Computed properties of ThCu2Sb2 (P-3m1)

ThCu2Sb2 was modelled from ThCu2P2 (P-3m1) by replacing P by Sb.

We optimised the atoms and lattice with plane-wave r2SCAN in VASP, keeping the symmetry. For comparison we relaxed it with PBEsol (VASP), the machine-learned potential MACE-MPA-0 and TM (VASP).

Computing times, on virtual CPUs of a shared Intel Xeon server
Method | k-points | One run
r2SCAN (VASP) | 10×10×5 | 6.8 min on 2 CPUs
PBEsol (VASP) | 10×10×5 | 1.7 min on 1 CPU
TM (VASP) | 10×10×5 | 1.9 min on 6 CPUs
HSE06 (VASP) | 10×10×6 | 21 min on 16 CPUs
MACE-MPA-0 | n/a | under 1 s on 1 CPU
One run is the wall time to compute the 5-atom cell from scratch, at fixed geometry with those k-points, plus any analysis of its bands, orbitals and charges, which differs between methods. HSE06 (VASP) takes its exact exchange from every second k-point along each axis.

TM is Tao and Mo's meta-GGA, which comes from an expansion of the density matrix. The density of states is a broadened average over interpolated bands, and can be 20% or more from the value at the Fermi level itself.

The crystal is trigonal, P-3m1 (No. 164), with a = 4.420 Å, c = 6.970 Å. Its sites are Sb 2d (2/3, 1/3, 0.279); Cu 2d (1/3, 2/3, 0.321); Th 1a (0, 0, 0).

Property | r2SCAN | PBEsol | MACE-MPA-0 | TM
Formation energy (eV/atom) | −0.468 | −0.385 | −0.376 | −0.388
Volume per atom (Å³) | 23.58 | 22.69 | 23.71 | 22.55
Bulk modulus (GPa) | 81 | 86 | n/a | n/a
Density of states at E_F (states/eV per atom) | 0.10 | 0.18 | n/a | 0.18
Shear modulus (GPa) | 22 | n/a | n/a | n/a

It has no band gap in r2SCAN, and the states at the Fermi level are mainly Sb p, Cu d and Th f. It has none in HSE06 either.

At 0 K, MACE-MPA-0 finds it unstable against strain.